Ca2LaTaO6 (R-3)

This crystal was built from Ba2LaTaO6 (R-3) by replacing Ba by Sr, then replacing Sr by Ca.

Method
The geometry is from r2SCAN (our DFT code, 500 eV cutoff) under symmetry constraints. Single-point runs followed with the hybrid HSE06 (VASP).

Computing times, on virtual CPUs of a shared AMD EPYC server
Method | k-points | One run
r2SCAN (our DFT code) | 5×5×5 | 33 s on 1 CPU
r2SCAN (our DFT code, second run) | 5×5×5 | 21 s on 1 CPU
DD-RSH-CAM+SOC (our DFT code) | 3×3×3 | 3.3 min on 2 CPUs
HSE06 (VASP) | 3×3×3 | not given
HSE06+BSE (VASP) | 5×5×5 | not given
One run is the wall time to compute the 10-atom cell from scratch, at fixed geometry with those k-points, plus any analysis of its bands, orbitals and charges, which differs between methods. One run of DD-RSH-CAM+SOC (our DFT code) leaves out the run for its permittivity. Semilocal runs correct the energies, forces and stresses of HSE06 (VASP) for a coarse k-mesh, and a single run's time leaves them out. The time of a method with +BSE in its name includes its semilocal bands and screening, but not the run whose gap it borrows.

A static permittivity above about 25 can be sensitive to the pseudopotential for Ta. Programs then differ by 10 to 40%, and two that agree can share an error. The HSE06 k-mesh is coarse, which can put its gap about 0.05 eV off.

Properties
Method | Band gap (eV) | Formation energy (eV/atom) | Volume per atom (Å³) | Mean static permittivity
r2SCAN | 4.31 | −3.358 | 14.45 | 28.8
HSE06 | 5.33 | n/a | n/a | n/a

In r2SCAN the gap is indirect; the valence edge is mainly O p; the conduction edge is mainly La d and Ta d. GAM in the program VASP disagrees on the mean static permittivity, giving 52.4. The hybrid DD-RSH-CAM+SOC in our DFT code disagrees on the band gap, giving 6.69 eV.

Stability
At 0 K, r2SCAN finds no imaginary vibration at the zone centre.

Structure
The crystal is trigonal (R-3). Its primitive cell in JSON:
{"lattice_angstrom": [[2.9631, 1.7107, 4.7523], [-2.9631, 1.7107, 4.7523], [0.0, -3.4215, 4.7523]], "species": ["O", "O", "O", "O", "O", "O", "Ca", "Ca", "La", "Ta"], "fractional": [[0.3026, 0.6065, 0.8427], [0.6974, 0.3935, 0.1573], [0.8427, 0.3026, 0.6065], [0.1573, 0.6974, 0.3935], [0.6065, 0.8427, 0.3026], [0.3935, 0.1573, 0.6974], [0.2792, 0.2792, 0.2792], [0.7208, 0.7208, 0.7208], [0.0, 0.0, 0.0], [0.5, 0.5, 0.5]]}